Crystal record: Ba2LiAlO4 (P4/mmm)

Ba2LiAlO4 was built from Ba2CuInO4 (P4/mmm) by replacing Cu by Li, then replacing In by Al.

How was it computed?
Structure relaxed by PBEsol in the program VASP. Relaxed separately: the machine-learned potential SevenNet-0.

Computing times, on virtual CPUs of a shared server
Method | k-points | One run
PBEsol (VASP) | 8×8×4 | 94 s on 1 CPU
SevenNet-0 | n/a | under 1 s on 1 CPU
One run is the wall time to compute the 8-atom cell from scratch, at fixed geometry with those k-points, plus any analysis of its bands, orbitals and charges, which differs between methods.

Where are the atoms?
The crystal is tetragonal (P4/mmm). Its primitive cell in POSCAR format:
Ba2LiAlO4
1.0
3.924 0 0
0 3.924 0
0 0 7.6701
O Li Al Ba
4 1 1 2
Direct
0 0.5 0
0.5 0 0
0 0 0.7303
0 0 0.2697
0 0 0.5
0 0 0
0.5 0.5 0.7654
0.5 0.5 0.2346

Ba has 8 O at 2.66 to 2.79 Å; Al has 6 O at 1.96 to 2.07 Å.

What does the calculation predict?
Property | PBEsol | SevenNet-0
Band gap (eV) | 1.83 | n/a
Formation energy (eV/atom) | −2.556 | −2.463
Volume per atom (Å³) | 14.76 | 15.56
Bulk modulus (GPa) | n/a | 79
Harmonic-mean electron mass (m_e) | 0.412 | n/a

In PBEsol the gap is indirect; the valence edge is mainly O p.

What is known of its stability?
At 0 K, SevenNet-0 finds it unstable, with imaginary vibration in a supercell of 32 atoms (down to 110i cm⁻¹).